Relaxed structures: BiInSb2Te6

In BiInSb2Te6, every Te atom was replaced by S or Se. Each began in the structure of BiInSb2Te6, and the atoms and the lattice relaxed within its symmetry.

BiInSb2Te6 (Cm), relaxed in r2SCAN+D3(BJ) (our DFT code):
{"group": "Cm", "cell": {"a": 20.859, "b": 4.306, "c": 7.409, "beta": 97.15}, "sites": [["Bi", "2a", 0.4075, 0.5, 0.3014], ["In", "2a", 0.093, 0.5, 0.1978], ["Sb", "2a", 0.1008, 0, 0.6967], ["Sb", "2a", 0.4008, 0, 0.8043], ["Te", "2a", 0.0034, 0.5, 0.4985], ["Te", "2a", 0.0035, 0, 0.005], ["Te", "2a", 0.1726, 0, 0.3837], ["Te", "2a", 0.1764, 0.5, 0.8969], ["Te", "2a", 0.3203, 0, 0.1002], ["Te", "2a", 0.3217, 0.5, 0.6154]]}

BiInSb2Te6 (Cm), relaxed in rVV10 (our DFT code):
{"group": "Cm", "cell": {"a": 20.62, "b": 4.416, "c": 7.593, "beta": 97.4}, "sites": [["Bi", "2a", 0.404, 0.5, 0.3003], ["In", "2a", 0.0971, 0.5, 0.1993], ["Sb", "2a", 0.1028, 0, 0.698], ["Sb", "2a", 0.3986, 0, 0.8017], ["Te", "2a", 0.0029, 0.5, 0.4988], ["Te", "2a", 0.0031, 0, 0.0053], ["Te", "2a", 0.1784, 0, 0.3881], ["Te", "2a", 0.1814, 0.5, 0.897], ["Te", "2a", 0.3154, 0, 0.0994], ["Te", "2a", 0.3163, 0.5, 0.6121]]}

BiInSb2Te6 (Cm), relaxed in LDA (CP2K):
{"group": "Cm", "cell": {"a": 19.962, "b": 4.295, "c": 7.378, "beta": 97.48}, "sites": [["Bi", "2a", 0.4026, 0.5, 0.3], ["In", "2a", 0.0977, 0.5, 0.1993], ["Sb", "2a", 0.1014, 0, 0.6986], ["Sb", "2a", 0.4004, 0, 0.8015], ["Te", "2a", 0.0033, 0.5, 0.4986], ["Te", "2a", 0.0041, 0, 0.0059], ["Te", "2a", 0.1793, 0, 0.3879], ["Te", "2a", 0.1826, 0.5, 0.8984], ["Te", "2a", 0.3133, 0, 0.0979], ["Te", "2a", 0.3152, 0.5, 0.6119]]}

BiInSb2S6 (Cm), relaxed in rVV10 (our DFT code):
{"group": "Cm", "cell": {"a": 18.491, "b": 3.964, "c": 6.941, "beta": 96.94}, "sites": [["Bi", "2a", 0.4046, 0.5, 0.2982], ["In", "2a", 0.0982, 0.5, 0.2001], ["S", "2a", 0.0031, 0.5, 0.4826], ["S", "2a", 0.0071, 0, 0.022], ["S", "2a", 0.1728, 0, 0.3876], ["S", "2a", 0.1747, 0.5, 0.8936], ["S", "2a", 0.3198, 0, 0.0893], ["S", "2a", 0.3211, 0.5, 0.6248], ["Sb", "2a", 0.1031, 0, 0.6968], ["Sb", "2a", 0.3955, 0, 0.8049]]}

BiInSb2Se6 (Cm), relaxed in rVV10 (our DFT code):
{"group": "Cm", "cell": {"a": 19.29, "b": 4.131, "c": 7.172, "beta": 97.13}, "sites": [["Bi", "2a", 0.404, 0.5, 0.2994], ["In", "2a", 0.0977, 0.5, 0.1996], ["Sb", "2a", 0.1036, 0, 0.6974], ["Sb", "2a", 0.3963, 0, 0.8038], ["Se", "2a", 0.0033, 0.5, 0.491], ["Se", "2a", 0.0055, 0, 0.0134], ["Se", "2a", 0.1762, 0, 0.3863], ["Se", "2a", 0.1791, 0.5, 0.8963], ["Se", "2a", 0.3165, 0, 0.0949], ["Se", "2a", 0.3178, 0.5, 0.618]]}

BiInSb2Se6 (Cm), relaxed in LDA (CP2K):
{"group": "Cm", "cell": {"a": 18.573, "b": 4.016, "c": 6.957, "beta": 97.23}, "sites": [["Bi", "2a", 0.0979, 0, 0.7006], ["In", "2a", 0.4013, 0, 0.8007], ["Sb", "2a", 0.1017, 0.5, 0.1962], ["Sb", "2a", 0.3973, 0.5, 0.3021], ["Se", "2a", 0.1839, 0, 0.3822], ["Se", "2a", 0.1866, 0.5, 0.9061], ["Se", "2a", 0.3185, 0, 0.1027], ["Se", "2a", 0.3222, 0.5, 0.614], ["Se", "2a", 0.4942, 0.5, 0.9881], ["Se", "2a", 0.4964, 0, 0.5072]]}
